Crystal record: VWTi2C4 (R-3m)

VWTi2C4 was derived from NbWTi2C4 (R-3m; itself made from WTi3C4 by substitution) by replacing Nb by V.

Method
r2SCAN: meta-GGA DFT (VASP), gave the structure
PBEsol: plane-wave DFT (VASP), relaxed for itself
RPA@r2SCAN: random-phase approximation (VASP), at the r2SCAN geometry
MACE-MPA-0: machine-learned potential, relaxed for itself

Computing times, on virtual CPUs of a shared Intel Xeon server
Method | k-points | One run
r2SCAN (VASP) | 14×14×4 | not given
PBEsol (VASP) | 14×14×4 | not given
SCAN (VASP) | 14×14×4 | not given
OFR2 (VASP) | 14×14×4 | not given
RPA@r2SCAN (VASP) | n/a | not given
MACE-MPA-0 | n/a | under 1 s on 1 CPU
PBEsol+DMFT (w2dynamics) | 12×12×12 | 20 min on 8 CPUs
One run is the wall time to compute the 8-atom cell from scratch, at fixed geometry with those k-points, plus any analysis of its bands, orbitals and charges, which differs between methods. The RPA's time for a cell covers about twenty starts of its program, on the primitive cell and several k-meshes, which count as one run. DMFT's k-points and times are for primitive cells, which can have fewer atoms, and one run covers its bands and all the iterations of its loop.

The formation energy's elemental references include diamond-cubic C. The RPA's numerical error is about 5 meV per atom in a crystal with a clear gap and 15 in one without, or at times three times that, so it doesn't resolve smaller differences. Optical values are for the mean permittivity over polarisations, from direct transitions, broadened by 0.1 eV or more, and lack excitons, local fields and phonons. They have a k-mesh of their own (20×20×6), which can leave them a few per cent off. Free electrons have Gaussian fillings of 0.2 eV here, and an assumed damping of 0.1 eV. In tests on known metals, the reflectance of orange or red light was typically 5 points off, but up to 30 in coloured ones such as copper and gold. In tests on known crystals, the index and extinction at 193 nm were typically 0.1 off, and at times 0.6.

Structure
data_VWTi2C4
_symmetry_space_group_name_H-M 'R-3m'
_symmetry_Int_Tables_number 166
_cell_length_a 3.027
_cell_length_b 3.027
_cell_length_c 29.882
_cell_angle_alpha 90
_cell_angle_beta 90
_cell_angle_gamma 120
loop_
_atom_site_label
_atom_site_fract_x
_atom_site_fract_y
_atom_site_fract_z
C1 0 0 0.1272
C2 0 0 0.3759
Ti1 0 0 0.2477
V1 0 0 0.5
W1 0 0 0

Stability
At 0 K, MACE-MPA-0 finds no imaginary vibration in a supercell of 32 atoms.

Properties
Property | r2SCAN | PBEsol | RPA@r2SCAN | MACE-MPA-0
Formation energy (eV/atom) | −0.687 | −0.622 | −0.595 | −0.594
Volume per atom (Å³) | 9.88 | 9.67 | n/a | 9.83
Reflectance at 589 nm (%) | 43.6 | 43.7 | n/a | n/a
Refractive index at 589 nm | 3.27 | 3.49 | n/a | n/a
Extinction coefficient at 193 nm | 2.41 | 2.42 | n/a | n/a
Bulk modulus (GPa) | n/a | n/a | n/a | 316

It has no band gap in r2SCAN, and the states at the Fermi level are mainly V d, Ti d and W d. Dynamical mean-field theory (PBEsol+DMFT in w2dynamics; U = 3.7 eV and J = 0.57 eV on Ti d; U = 4.9 eV and J = 0.64 eV on V d) describes the paramagnet at 600 K. Such results depend on U and J. The paramagnet is a Fermi liquid. It has a mass enhancement of 1.1 and no large unscreened d moment.